Relaxed structures: FeNi2S4

One point defect at a time was put into FeNi2S4: S vacancy; Fe-on-S antisite; Ni-on-S antisite. The perfect cell has 28 atoms. Its lattice was held, and the atoms relaxed.

FeNi2S4 (I41/amd), relaxed in r2SCAN:
{"group": "I4_1/amd", "origin": 2, "cell": {"a": 6.598, "c": 9.331}, "sites": [["Fe", "4b", 0, 0.25, 0.375], ["Ni", "8c", 0, 0, 0], ["S", "16h", 0, 0.0097, 0.7546]]}

A neutral S vacancy in FeNi2S4 (I41/amd), 28-atom cell, spin-polarized, relaxed in r2SCAN (doubtful):
27
Lattice="4.6657 -4.6657 0 4.6657 4.6657 0 0 0 9.3314" pbc="T T T"
S 5.795 -1.081 1.047
S 3.585 1.129 1.047
Ni 3.509 -1.157 1.137
Ni 5.841 1.175 1.172
S 8.105 1.218 1.196
S 5.884 3.44 1.196
Fe 2.329 2.329 2.334
S 3.422 -1.244 3.421
S 5.909 1.243 3.426
Ni 8.167 1.149 3.503
Ni 5.815 3.501 3.503
S 1.087 1.087 3.594
S 3.562 3.562 3.567
Fe 4.665 -0.001 4.688
S 8.246 1.044 5.807
Ni 3.485 3.485 5.841
S 5.71 3.581 5.807
Ni 1.182 1.182 5.852
S 5.956 -1.232 5.968
S 3.433 1.29 5.968
Fe 2.335 -2.331 7.003
S 1.287 1.287 8.102
Ni 5.809 -1.17 8.155
S 3.549 -1.117 8.226
Ni 3.496 1.143 8.155
S 5.748 1.082 8.245
Fe 4.611 4.611 9.228

A neutral S vacancy in FeNi2S4 (I41/amd), 28-atom cell, spin-polarized, relaxed in PBEsol:
27
Lattice="4.6188 -4.6188 0 4.6188 4.6188 0 0 0 9.2376" pbc="T T T"
Fe 0.028 0.028 0.004
Ni 3.498 -1.121 1.144
S 5.77 -1.089 1.052
S 3.529 1.152 1.052
S 3.415 -3.379 1.225
S 1.24 -1.204 1.225
Ni 5.782 1.163 1.192
Fe 2.316 2.316 2.29
S 3.425 -1.194 3.443
S 5.818 1.199 3.448
S 1.119 1.119 3.514
Ni 8.085 1.151 3.484
S 3.504 3.504 3.48
Ni 5.77 3.466 3.484
Fe 4.622 0.003 4.629
Ni 3.423 3.423 5.728
S 5.84 -1.187 5.847
S 8.117 1.049 5.761
Ni 1.17 1.17 5.765
S 3.432 1.221 5.847
S 5.668 3.498 5.761
Fe 6.906 2.287 6.935
Ni 5.696 -1.164 8.045
Ni 3.455 1.078 8.045
S 1.271 1.271 8.007
S 3.459 -1.16 8.117
S 5.695 1.076 8.147

A neutral Fe-on-S antisite in FeNi2S4 (I41/amd), 28-atom cell, spin-polarized, relaxed in r2SCAN (doubtful):
28
Lattice="4.6657 -4.6657 0 4.6657 4.6657 0 0 0 9.3314" pbc="T T T"
Fe 0.289 0.289 0.23
S 5.785 -1.102 1.016
S 3.563 1.119 1.016
Ni 3.486 -1.18 1.14
Ni 5.802 1.136 1.166
S 8.035 1.213 1.228
S 5.879 3.369 1.228
Fe 2.292 2.292 2.309
S 3.392 -1.274 3.418
S 5.872 1.206 3.434
Ni 8.124 1.124 3.512
Ni 5.789 3.458 3.512
S 1.053 1.053 3.565
S 3.532 3.532 3.55
Fe 4.636 -0.03 4.663
S 8.225 1.026 5.812
Ni 1.166 1.166 5.804
Ni 3.464 3.464 5.803
S 5.692 3.559 5.812
S 5.927 -1.245 5.915
S 3.421 1.262 5.915
Fe 2.332 -2.333 6.989
S 1.319 1.319 8.019
Ni 5.813 -1.148 8.113
Ni 3.517 1.147 8.113
S 3.555 -1.11 8.218
S 5.755 1.089 8.226
Fe 3.593 3.593 8.247

A neutral Fe-on-S antisite in FeNi2S4 (I41/amd), 28-atom cell, spin-polarized, relaxed in PBEsol:
28
Lattice="4.6188 -4.6188 0 4.6188 4.6188 0 0 0 9.2376" pbc="T T T"
Fe 0.17 0.17 0.132
S 5.75 -1.092 1.05
S 3.526 1.131 1.05
Ni 3.474 -1.145 1.154
Ni 5.775 1.156 1.192
S 8.008 1.218 1.22
S 5.836 3.389 1.22
Fe 2.292 2.292 2.264
S 3.412 -1.207 3.431
S 5.807 1.189 3.445
S 1.106 1.106 3.499
Ni 8.069 1.142 3.479
S 3.486 3.486 3.464
Ni 5.761 3.45 3.479
Fe 4.613 -0.006 4.623
Ni 1.168 1.168 5.746
Ni 3.426 3.426 5.72
S 5.827 -1.194 5.828
S 8.117 1.052 5.753
S 3.425 1.208 5.828
S 5.671 3.499 5.753
Fe 6.899 2.28 6.91
Ni 5.7 -1.145 8.039
Ni 3.474 1.081 8.039
S 1.266 1.266 7.975
S 3.453 -1.166 8.121
S 5.708 1.09 8.143
Fe 3.488 3.488 8.149

A neutral Ni-on-S antisite in FeNi2S4 (I41/amd), 28-atom cell, spin-polarized, relaxed in r2SCAN (doubtful):
28
Lattice="4.6657 -4.6657 0 4.6657 4.6657 0 0 0 9.3314" pbc="T T T"
Fe 0.091 0.091 0.051
S 5.783 -1.087 1.037
S 3.579 1.118 1.037
Ni 3.504 -1.161 1.149
Ni 5.827 1.161 1.178
S 8.075 1.238 1.238
S 5.904 3.409 1.238
Fe 2.319 2.319 2.316
S 3.421 -1.244 3.431
S 5.903 1.237 3.432
Ni 8.157 1.152 3.511
Ni 5.817 3.491 3.511
S 1.084 1.084 3.582
S 3.559 3.559 3.556
Fe 4.664 -0.002 4.676
S 8.245 1.05 5.79
Ni 1.179 1.179 5.827
Ni 3.488 3.488 5.805
S 5.716 3.579 5.79
S 5.946 -1.235 5.94
S 3.431 1.28 5.94
Fe 6.981 2.315 6.991
Ni 5.78 -1.164 8.137
Ni 3.502 1.115 8.137
S 1.302 1.302 8.059
Ni 3.442 3.442 8.141
S 3.534 -1.132 8.224
S 5.739 1.074 8.249

A neutral Ni-on-S antisite in FeNi2S4 (I41/amd), 28-atom cell, spin-polarized, relaxed in PBEsol:
28
Lattice="4.6188 -4.6188 0 4.6188 4.6188 0 0 0 9.2376" pbc="T T T"
Fe 0.103 0.103 0.084
S 5.759 -1.086 1.054
S 3.533 1.14 1.054
S 3.398 -3.382 1.229
S 1.237 -1.221 1.229
Ni 3.487 -1.131 1.152
Ni 5.779 1.16 1.195
Fe 2.301 2.301 2.275
S 3.42 -1.199 3.438
S 1.115 1.115 3.508
S 5.816 1.197 3.451
Ni 8.079 1.151 3.486
S 3.496 3.496 3.485
Ni 5.769 3.46 3.486
Fe 4.618 -0.001 4.624
Ni 3.426 3.426 5.717
S 5.827 -1.193 5.83
S 8.122 1.059 5.757
Ni 1.167 1.167 5.751
S 3.425 1.208 5.83
S 5.678 3.503 5.757
Fe 6.902 2.283 6.916
Ni 5.698 -1.161 8.04
Ni 3.458 1.079 8.04
S 1.261 1.261 7.986
S 3.468 -1.151 8.112
S 5.704 1.086 8.147
Ni 3.423 3.423 8.072
